Computed properties of Lu4Se3S2O2 (Amm2)

Lu4Se3S2O2 was built from La4Se3S2O2 (Amm2; itself made from La4Se3O4 by substitution) by replacing La by Lu.

Method
The geometry is from PBE (VASP, 520 eV cutoff) under symmetry constraints. Single-point runs followed with LAK (VASP). Values from the machine-learned potential MACE-MPA-0 follow a separate relaxation.

Computing times, on virtual CPUs of a shared server
Method | k-points | One run
PBE (VASP) | 3×8×8 | 3.1 min on 8 CPUs
LAK (VASP) | 3×8×8 | 5.7 min on 12 CPUs
MACE-MPA-0 | n/a | under 1 s on 1 CPU
One run is the wall time to compute the 11-atom cell from scratch, at fixed geometry with those k-points, plus any analysis of its bands, orbitals and charges, which differs between methods.

An atom moved by 1.5 Å as the cell relaxed, so its bonds may not be those that it was built with. A machine-learned potential finds that this structure, once disturbed, distorts and gains at least 118 meV per atom. The density of states is a broadened average over interpolated bands, and can be 20% or more from the value at the Fermi level itself. The formation energy's elemental references include the S8 molecule.

Structure
data_Lu4Se3S2O2
_symmetry_space_group_name_H-M 'Amm2'
_symmetry_Int_Tables_number 38
_cell_length_a 9.58
_cell_length_b 3.766
_cell_length_c 13.582
_cell_angle_alpha 90
_cell_angle_beta 90
_cell_angle_gamma 90
loop_
_atom_site_label
_atom_site_fract_x
_atom_site_fract_y
_atom_site_fract_z
O1 0.2224 0 0.0878
S1 0.5 0 0.5667
S2 0 0 0.6866
Se1 0.3042 0 0.3383
Se2 0 0 0.389
Lu1 0.2635 0 0.6624
Lu2 0.5 0 0.9314
Lu3 0 0 0.0482

Properties
Method | Formation energy (eV/atom) | Volume per atom (Å³) | Density of states within 0.4 eV of E_F (states/eV per atom)
PBE | −2.014 | 22.27 | 0.18
MACE-MPA-0 | −2.145 | 21.67 | n/a
LAK | n/a | n/a | 0.11

It has no band gap in PBE, and the states at the Fermi level are mainly Se p. Local-orbital PBE in the program CP2K has no result, as it failed a test of convergence.

Stability
At 0 K, MACE-MPA-0 finds it unstable, with imaginary vibration at the zone centre (down to 111i cm⁻¹).